GaAlAsBi (Pmc21)

This crystal was derived from GaAlAsSb (Pmc21; itself made from GaAs by substitution) by replacing Sb by Bi.

Method
The geometry is from r2SCAN (our DFT code, 500 eV cutoff) under symmetry constraints. Values from PBEsol (our DFT code) follow a separate relaxation.

Computing times, on virtual CPUs of a shared AMD EPYC server
Method | k-points | One run
r2SCAN (our DFT code) | 6×4×4 | 56 s on 1 CPU
PBEsol (our DFT code) | 6×4×4 | 40 s on 1 CPU
TPSS (VASP) | 6×4×4 | not given
TASK (VASP) | 6×4×4 | not given
One run is the wall time to compute the 8-atom cell from scratch, at fixed geometry with those k-points, plus any analysis of its bands, orbitals and charges, which differs between methods.

For the thermal conductivity, force constants were fitted to randomly displaced supercells, with k-meshes of their own, for the phonons' Boltzmann equation with three-phonon, four-phonon and isotope scattering. The crystal is perfect, ordered and at its 0 K volume, and conduction and scattering by electrons are left out. With r2SCAN or PBEsol, half of about 90 measured crystals came within a fifth and nine in ten within a factor of 2, not counting the softest and most anharmonic, for which no value is given. Where a gap was too narrow for Born charges, long-range dipole forces are left out, which in tests changed a value by up to about 10%. A random alloy can conduct several times less than an ordered one, and tens of times less if its masses differ widely. A learned potential lacks long-range dipole forces, and is typically 10 to 25% from DFT.

Structure
data_GaAlAsBi
_symmetry_space_group_name_H-M 'Pmc21'
_symmetry_Int_Tables_number 26
_cell_length_a 4.24
_cell_length_b 7.343
_cell_length_c 6.986
_cell_angle_alpha 90
_cell_angle_beta 90
_cell_angle_gamma 90
loop_
_atom_site_label
_atom_site_fract_x
_atom_site_fract_y
_atom_site_fract_z
Al1 0 0.6471 0.4815
Ga1 0.5 0.1868 0.5172
As1 0 0.6591 0.1264
Bi1 0.5 0.1697 0.1269

Properties
Formation energy (eV/atom): r2SCAN gives −0.217, PBEsol gives −0.093
Volume per atom (Å³): r2SCAN gives 27.18, PBEsol gives 27.00
Mean lattice thermal conductivity at 300 K (W/(m K)): r2SCAN gives 13.1, PBEsol gives 8.5
Bulk modulus (GPa): PBEsol gives 53

It has no band gap in r2SCAN. TASK in the program VASP disagrees on the band gap, giving 0.26 eV. Local-orbital PBEsol in the program CP2K has no result, as it failed a test of convergence.

Stability
At 0 K, r2SCAN finds no imaginary vibration at the zone centre.